Computed properties of Y6RuRh5 (Cmmm)

The starting structure is a calculated one from the Alexandria database (agm006072972).

Our DFT code relaxed the cell in r2SCAN, with our DFT code's soft PAW datasets, plane waves to 500 eV, Gaussian smearing of 0.1 eV. That geometry also served for the hybrid HSE06 (our DFT code). A copy was also relaxed with PBEsol (our DFT code) and the machine-learned potential PET-OMat-S.

Computing times, on virtual CPUs of a shared AMD EPYC server
Method | k-points | One run
r2SCAN (our DFT code) | 7×7×5 | 2 min on 1 CPU
r2SCAN (VASP) | 7×7×5 | not given
PBEsol (our DFT code) | 7×7×5 | 82 s on 1 CPU
r2SCAN+SOC (our DFT code) | 7×7×5 | 69 s on 4 CPUs
HSE06 (our DFT code) | 7×7×5 | 53 s on 12 CPUs
PET-OMat-S | n/a | under 1 s on 1 CPU
One run is the wall time to compute the 12-atom cell from scratch, at fixed geometry with those k-points, plus any analysis of its bands, orbitals and charges, which differs between methods.

HSE06 tends to make a metal's bands too wide and its moments too large, so a GGA is often nearer to measurement. The density of states is a broadened average over interpolated bands, and can be 20% or more from the value at the Fermi level itself.

The crystal is orthorhombic (Cmmm). Its primitive cell in POSCAR format:
Y6RuRh5
1.0
2.4133 -7.2426 0
2.4133 7.2426 0
0 0 6.812
Y Ru Rh
6 1 5
Direct
0 0 0.2486
0 0 0.7514
0.6658 0.3342 0.2491
0.3342 0.6658 0.7509
0.3342 0.6658 0.2491
0.6658 0.3342 0.7509
0.5 0.5 0
0.5 0.5 0.5
0.8333 0.1667 0
0.1667 0.8333 0
0.8325 0.1675 0.5
0.1675 0.8325 0.5

Property | r2SCAN | HSE06 | PBEsol | PET-OMat-S
Formation energy (eV/atom) | −0.812 | n/a | −0.722 | −0.754
Volume per atom (Å³) | 19.84 | n/a | 19.26 | 20.09
Bulk modulus (GPa) | n/a | n/a | 123 | 108
Density of states within 0.4 eV of E_F (states/eV per atom) | 0.39 | 0.30 | 0.42 | n/a
Shear modulus (GPa) | n/a | n/a | 43 | 43
Debye temperature from elasticity (K) | n/a | n/a | 286 | 287
Highest phonon at Γ (cm⁻¹) | n/a | n/a | 226 | 217

It has no band gap in r2SCAN. It has none in HSE06 either.

At 0 K, PBEsol finds no imaginary vibration at the zone centre.